Relaxed structures: K3NO3

The amount of Sr in K3NO3 was varied, by putting it in place of one K atom (6-fold site) in cells of 56 and 14 atoms. In each cell the atoms and the lattice relaxed.

Sr substituting for K (6-fold site) in K3NO3 (I4cm), 4.17% Sr, spin-polarized, relaxed in r2SCAN:
{"group": "I4", "cell": {"a": 10.092, "c": 20.597}, "sites": [["K", "2a", 0, 0, 0.0022], ["K", "2a", 0, 0, 0.2539], ["K", "2a", 0, 0, 0.75], ["K", "4b", 0, 0.5, 0.0015], ["K", "4b", 0, 0.5, 0.2516], ["K", "8c", 0.0621, 0.252, 0.6315], ["K", "8c", 0.0649, 0.7506, 0.8858], ["K", "8c", 0.0662, 0.2495, 0.1297], ["K", "8c", 0.0674, 0.7464, 0.3803], ["N", "8c", 0.2382, 0.7555, 0.5198], ["N", "8c", 0.2451, 0.7479, 0.7673], ["O", "2a", 0, 0, 0.1271], ["O", "2a", 0, 0, 0.3828], ["O", "2a", 0, 0, 0.6129], ["O", "2a", 0, 0, 0.8727], ["O", "4b", 0, 0.5, 0.125], ["O", "4b", 0, 0.5, 0.3747], ["O", "8c", 0.1367, 0.2288, 0.4859], ["O", "8c", 0.1424, 0.753, 0.7321], ["O", "8c", 0.1463, 0.7516, 0.2365], ["O", "8c", 0.1505, 0.2486, 0.9855], ["Sr", "2a", 0, 0, 0.4991]]}

Sr substituting for K (6-fold site) in K3NO3 (I4cm), 4.17% Sr, spin-polarized, relaxed in PBEsol:
{"group": "I4", "cell": {"a": 10.079, "c": 20.529}, "sites": [["K", "2a", 0, 0, 0.0023], ["K", "2a", 0, 0, 0.2537], ["K", "2a", 0, 0, 0.7505], ["K", "4b", 0, 0.5, 0.0017], ["K", "4b", 0, 0.5, 0.2518], ["K", "8c", 0.061, 0.2518, 0.6318], ["K", "8c", 0.0638, 0.7508, 0.8831], ["K", "8c", 0.0652, 0.7469, 0.3789], ["K", "8c", 0.0657, 0.2495, 0.1304], ["N", "8c", 0.2361, 0.756, 0.5198], ["N", "8c", 0.2457, 0.7483, 0.7681], ["O", "2a", 0, 0, 0.127], ["O", "2a", 0, 0, 0.3835], ["O", "2a", 0, 0, 0.6131], ["O", "2a", 0, 0, 0.8732], ["O", "4b", 0, 0.5, 0.125], ["O", "4b", 0, 0.5, 0.3754], ["O", "8c", 0.1361, 0.2264, 0.4862], ["O", "8c", 0.1422, 0.7536, 0.7326], ["O", "8c", 0.1452, 0.752, 0.2369], ["O", "8c", 0.1515, 0.2479, 0.9856], ["Sr", "2a", 0, 0, 0.4997]]}

Sr substituting for K (6-fold site) in K3NO3 (I4cm), 16.7% Sr, spin-polarized, relaxed in r2SCAN:
{"group": "I4", "cell": {"a": 7.05, "c": 10.142}, "sites": [["K", "2a", 0, 0, 0.5038], ["K", "8c", 0.1768, 0.6808, 0.2632], ["N", "4b", 0, 0.5, 0.0421], ["O", "2a", 0, 0, 0.2286], ["O", "2a", 0, 0, 0.7616], ["O", "8c", 0.0911, 0.6258, 0.9707], ["Sr", "2a", 0, 0, 0.9978]]}

Sr substituting for K (6-fold site) in K3NO3 (I4cm), 16.7% Sr, spin-polarized, relaxed in PBEsol:
{"group": "I4", "cell": {"a": 7.038, "c": 10.1}, "sites": [["K", "2a", 0, 0, 0.504], ["K", "8c", 0.1783, 0.6813, 0.2615], ["N", "4b", 0, 0.5, 0.043], ["O", "2a", 0, 0, 0.2295], ["O", "2a", 0, 0, 0.7619], ["O", "8c", 0.088, 0.6282, 0.9716], ["Sr", "2a", 0, 0, 0.9982]]}
